LiSeO4 (P-1)

This crystal was modelled from NaSO4 (P-1) by replacing S by Se, then replacing Na by Li.

The geometry is from PBEsol (VASP, 520 eV cutoff) under symmetry constraints. Single-point runs followed with the hybrid HSE06 (VASP). Values from the machine-learned potential MACE-MPA-0+D3(BJ) follow a separate relaxation.

Computing times, on virtual CPUs of a shared AMD EPYC server
Method | k-points | One run
PBEsol (VASP) | 5×5×4 | 3.4 min on 1 CPU
r2SCAN (VASP) | 5×5×4 | 4.1 min on 2 CPUs
N12-SX (VASP) | 3×3×3 | 3 min on 16 CPUs
HSE06 (VASP) | 3×3×3 | 3 min on 16 CPUs
HSE06+BSE (VASP) | 5×5×4 | 37 min on 16 CPUs
MACE-MPA-0+D3(BJ) | n/a | under 1 s on 1 CPU
One run is the wall time to compute the 12-atom cell from scratch, at fixed geometry with those k-points, plus any analysis of its bands, orbitals and charges, which differs between methods. The time of a method with +BSE in its name includes its semilocal bands and screening, but not the run whose gap it borrows.

The cell's proportions changed by 26% as it relaxed.

Property | Method and value
Band gap (eV) | PBEsol gives 2.87, HSE06 gives 5.13
Formation energy (eV/atom) | PBEsol gives −0.990, MACE-MPA-0+D3(BJ) gives −1.125
Volume per atom (Å³) | PBEsol gives 12.51, MACE-MPA-0+D3(BJ) gives 12.70
Mean static permittivity | PBEsol gives 6.5
Bulk modulus (GPa) | PBEsol gives 35, MACE-MPA-0+D3(BJ) gives 41
Harmonic-mean electron mass (m_e) | PBEsol gives 1.135

In PBEsol the gap is direct; the valence edge is mainly O p; the conduction edge is mainly O p. Excitons were added by the Bethe-Salpeter equation (HSE06+BSE, in VASP), on PBEsol bands moved rigidly to the gap of HSE06. In tests, such excitons' binding energies lay up to 35% above those of published calculations. The ions are held still. In a polar crystal their screening weakens the real binding, at times severalfold if it is well under 1 eV. HSE06's gap is often 1 to 3 eV too narrow in a wide-gap crystal, and about 1 eV in a thin film, which puts the excitons too low by as much, and an index up to 15% too high. In HSE06+BSE, the lowest direct exciton's binding energy is 2.60 eV and the lowest bright exciton's energy is 4.17 eV. The binding energy counts from the smallest direct gap, and that exciton is dark or weak.

At 0 K, PBEsol finds no imaginary vibration at the zone centre.

The crystal is triclinic (P-1). Its primitive cell in POSCAR format:
LiSeO4
1.0
5.0901 -0.287 -0.2417
-1.1046 5.6728 0.3258
-1.6914 -1.0953 5.2773
O Li Se
8 2 2
Direct
0.1934 0.0881 0.8982
0.8066 0.9119 0.1018
0.2165 0.3574 0.516
0.7835 0.6426 0.484
0.2858 0.6074 0.079
0.7142 0.3926 0.921
0.4214 0.9548 0.583
0.5786 0.0452 0.417
0.0498 0.2725 0.1352
0.9502 0.7275 0.8648
0.3828 0.227 0.739
0.6172 0.773 0.261

Li has 5 O at 2.00 to 2.12 Å; Se has 4 O at 1.62 to 1.83 Å.